Crystal record: Sc4B2SbTe (P-6m2)

This crystal was derived from Sc4C2SbTe (P-6m2) by replacing C by B.

We optimised the atoms and lattice with plane-wave PBEsol in our DFT code, keeping the symmetry. We then ran the hybrid HSE06 (our DFT code) on the result. For comparison we relaxed it with the machine-learned potential SevenNet-0 and r2SCAN (our DFT code).

Computing times, on virtual CPUs of a shared AMD EPYC server
Method | k-points | One run
PBEsol (our DFT code) | 14×14×3 | 40 s on 1 CPU
r2SCAN (our DFT code) | 14×14×3 | 56 s on 1 CPU
HSE06 (our DFT code) | 11×11×3 | 43 s on 8 CPUs
SevenNet-0 | n/a | under 1 s on 1 CPU
One run is the wall time to compute the 8-atom cell from scratch, at fixed geometry with those k-points, plus any analysis of its bands, orbitals and charges, which differs between methods.

PBEsol: This metal's shear constants change too much with the k-mesh or smearing to give. HSE06 tends to make a metal's bands too wide and its moments too large, so a GGA is often nearer to measurement. The density of states is a broadened average over interpolated bands, and can be 20% or more from the value at the Fermi level itself.

Property | PBEsol | HSE06 | SevenNet-0 | r2SCAN
Formation energy (eV/atom) | −0.545 | n/a | −0.664 | −0.620
Volume per atom (Å³) | 18.93 | n/a | 19.68 | 19.67
Bulk modulus (GPa) | n/a | n/a | 70 | n/a
Density of states at E_F (states/eV per atom) | 0.77 | 0.55 | n/a | 0.74
Highest phonon at Γ (cm⁻¹) | 524 | n/a | 403 | n/a

It has no band gap in PBEsol, and the states at the Fermi level are mainly Sc d and B p. It has none in HSE06 either. VdW-DF2 in the program VASP disagrees on the density of states at E_F, giving 1.03 states/eV per atom.

At 0 K, PBEsol finds an imaginary vibration in a supercell of 256 atoms, which may only come from too few k-points.

{"space_group": "P-6m2 (No. 187)", "abc_angstrom": [3.52, 3.52, 14.106], "angles": [90, 90, 120], "sites": [["B", "2h", 0.3333, 0.6667, 0.2569], ["Sc", "2i", 0.6667, 0.3333, 0.351], ["Sc", "2g", 0, 0, 0.1623], ["Sb", "1e", 0.6667, 0.3333, 0], ["Te", "1b", 0, 0, 0.5]]}